Relaxed structures: InAlAs2

One point defect at a time was put into InAlAs2: As vacancy; As interstitial; Li interstitial. The perfect cell has 32 atoms. Its lattice was held, and the atoms relaxed.

A neutral As vacancy in InAlAs2 (P-4m2), 32-atom cell, spin-polarized, relaxed in PBE (GPAW):
{"group": "Fmm2", "cell": {"a": 16.816, "b": 16.816, "c": 11.891}, "sites": [["Al", "8c", 0, 0.1248, 0.1245], ["Al", "8c", 0, 0.1423, 0.6147], ["Al", "16e", 0.2482, 0.1221, 0.1279], ["As", "4a", 0, 0, 0.2404], ["As", "8b", 0.25, 0.25, 0.2386], ["As", "8c", 0, 0.2466, 0.2473], ["As", "8d", 0.2402, 0, 0.7466], ["As", "16e", 0.124, 0.1193, 0.0092], ["As", "16e", 0.1262, 0.1238, 0.5126], ["In", "8d", 0.0945, 0, 0.8566], ["In", "8d", 0.1277, 0, 0.3726], ["In", "16e", 0.1275, 0.2469, 0.8799]]}

A neutral As interstitial in InAlAs2 (P-4m2), 32-atom cell, spin-polarized, relaxed in PBE (GPAW):
{"group": "Fmm2", "cell": {"a": 16.816, "b": 16.816, "c": 11.891}, "sites": [["Al", "8d", 0.1193, 0, 0.1321], ["Al", "8d", 0.1384, 0, 0.6416], ["Al", "16e", 0.1274, 0.2475, 0.6262], ["As", "4a", 0, 0, 0.0137], ["As", "8b", 0.25, 0.25, 0.0114], ["As", "8c", 0, 0.249, 0.5176], ["As", "8d", 0.0729, 0, 0.4621], ["As", "8d", 0.2403, 0, 0.0194], ["As", "16e", 0.1256, 0.126, 0.7471], ["As", "16e", 0.1274, 0.1285, 0.2384], ["In", "8c", 0, 0.126, 0.8814], ["In", "8c", 0, 0.1347, 0.3679], ["In", "16e", 0.2493, 0.1236, 0.3814]]}

A neutral Li interstitial in InAlAs2 (P-4m2), 32-atom cell, relaxed in PBE (GPAW):
{"group": "I-42m", "cell": {"a": 11.891, "c": 11.891}, "sites": [["Al", "8f", 0, 0.2503, 0], ["Al", "8g", 0, 0.2532, 0.5], ["As", "8i", 0.1257, 0.1257, 0.8874], ["As", "8i", 0.1271, 0.1271, 0.3842], ["As", "16j", 0.1237, 0.3752, 0.1141], ["In", "4d", 0, 0.5, 0.25], ["In", "4e", 0, 0, 0.2452], ["In", "8i", 0.2471, 0.2471, 0.7464], ["Li", "2b", 0, 0, 0.5]]}
